Relaxed structures: Nb4VMn5

Films of Nb4VMn5 were cut with (110) or (101) faces. Each has the bulk's composition, and bare surfaces. Indices refer to the conventional cell of the ordered crystal (P4/mmm). On the cubic axes of the simpler crystal in which V and Nb aren't told apart, (110) is of the type {110} and (101) is of the type {510}. The in-plane lattice was held at the bulk's, and all atoms relaxed.

The (101) surface of Nb4VMn5 (P4/mmm), 8.8 Å film, relaxed in r2SCAN:
30
Lattice="15.3823 0 0 0 3.0145 0 0 0 21.2576" pbc="T T F"
Nb 8.77 0 6.6
Mn 0.737 1.507 6.768
Nb 11.84 0 7.24
Mn 4.108 1.507 7.21
Mn 7.325 1.507 7.694
V 14.794 0 7.811
Nb 2.315 0 8.098
Mn 10.128 1.507 8.28
Nb 5.326 0 8.658
Mn 13.041 1.507 8.898
Mn 0.46 1.507 9.46
Nb 8.3 0 9.571
Mn 3.51 1.507 9.974
Nb 11.301 0 10.155
V 14.202 0 10.629
Mn 6.511 1.507 10.629
Nb 1.721 0 11.103
Mn 9.512 1.507 11.284
Nb 4.722 0 11.687
Mn 12.562 1.507 11.798
Mn 15.363 1.507 12.359
Nb 7.695 0 12.599
Mn 2.893 1.507 12.977
Nb 10.707 0 13.16
V 13.611 0 13.447
Mn 5.697 1.507 13.564
Nb 1.182 0 14.018
Mn 8.913 1.507 14.048
Mn 12.285 1.507 14.489
Nb 4.252 0 14.657

The (101) surface of Nb4VMn5 (P4/mmm), 8.8 Å film, relaxed in PBEsol:
30
Lattice="15.2718 0 0 0 2.9912 0 0 0 21.2576" pbc="T T F"
Nb 8.753 0 6.639
Mn 0.736 1.496 6.816
Nb 11.76 0 7.25
Mn 4.107 1.496 7.251
Mn 7.286 1.496 7.7
V 14.655 0 7.816
Nb 2.305 0 8.111
Mn 10.058 1.496 8.321
Nb 5.309 0 8.686
Mn 12.953 1.496 8.93
Mn 0.451 1.496 9.454
Nb 8.253 0 9.575
Mn 3.494 1.496 9.961
Nb 11.223 0 10.171
V 14.1 0 10.629
Mn 6.464 1.496 10.629
Nb 1.705 0 11.087
Mn 9.434 1.496 11.296
Nb 4.675 0 11.683
Mn 12.478 1.496 11.804
Mn 15.248 1.496 12.327
Nb 7.619 0 12.572
Mn 2.871 1.496 12.936
Nb 10.623 0 13.147
V 13.545 0 13.442
Mn 5.642 1.496 13.557
Nb 1.168 0 14.007
Mn 8.822 1.496 14.006
Mn 12.192 1.496 14.441
Nb 4.175 0 14.619
